Crystal record: Ir2Zn3 (P-3m1)

Ir2Zn3 was built from Ir2In3 (P-3m1) by replacing In by Zn.

Our DFT code relaxed the cell in r2SCAN, with our DFT code's soft PAW datasets, plane waves to 500 eV, Gaussian smearing of 0.1 eV. A copy was also relaxed with the hybrid HSE06 (our DFT code), PBEsol (our DFT code) and the machine-learned potential PET-OMat-S.

Computing times, on virtual CPUs of a shared AMD EPYC server
Method | k-points | One run
r2SCAN (our DFT code) | 9×9×6 | 30 s on 1 CPU
PBEsol (our DFT code) | 9×9×6 | 14 s on 1 CPU
LAK (VASP) | 9×9×6 | not given
HSE06 (our DFT code) | 7×7×5 | 50 s on 2 CPUs
PET-OMat-S | n/a | under 1 s on 1 CPU
One run is the wall time to compute the 5-atom cell from scratch, at fixed geometry with those k-points, plus any analysis of its bands, orbitals and charges, which differs between methods.

HSE06 tends to make a metal's bands too wide and its moments too large, so a GGA is often nearer to measurement. The density of states is a broadened average over interpolated bands, and can be 20% or more from the value at the Fermi level itself.

data_Ir2Zn3
_symmetry_space_group_name_H-M 'P-3m1'
_symmetry_Int_Tables_number 164
_cell_length_a 4.216
_cell_length_b 4.216
_cell_length_c 5.066
_cell_angle_alpha 90
_cell_angle_beta 90
_cell_angle_gamma 120
loop_
_atom_site_label
_atom_site_fract_x
_atom_site_fract_y
_atom_site_fract_z
Zn1 0 0 0
Zn2 0.6667 0.3333 0.3728
Ir1 0.3333 0.6667 0.1338

At 0 K, r2SCAN finds no imaginary vibration at the zone centre.

Property | Method and value
Formation energy (eV/atom) | r2SCAN gives −0.063, HSE06 gives −0.066, PBEsol gives 0.016, PET-OMat-S gives −0.036
Volume per atom (Å³) | r2SCAN gives 15.59, HSE06 gives 15.78, PBEsol gives 15.43, PET-OMat-S gives 16.19
Bulk modulus (GPa) | HSE06 gives 152, PBEsol gives 161, PET-OMat-S gives 139
Density of states at E_F (states/eV per atom) | r2SCAN gives 0.52, HSE06 gives 0.30, PBEsol gives 0.56
Shear modulus (GPa) | HSE06 gives 58, PBEsol gives 53, PET-OMat-S gives 43
Debye temperature from elasticity (K) | HSE06 gives 291, PBEsol gives 278, PET-OMat-S gives 252

It has no band gap in r2SCAN, and the states at the Fermi level are mainly Ir d. It has none in HSE06 either. With 12×12×8 k-points in place of 9×9×6, r2SCAN gives a density of states at E_F of 0.59 states/eV per atom.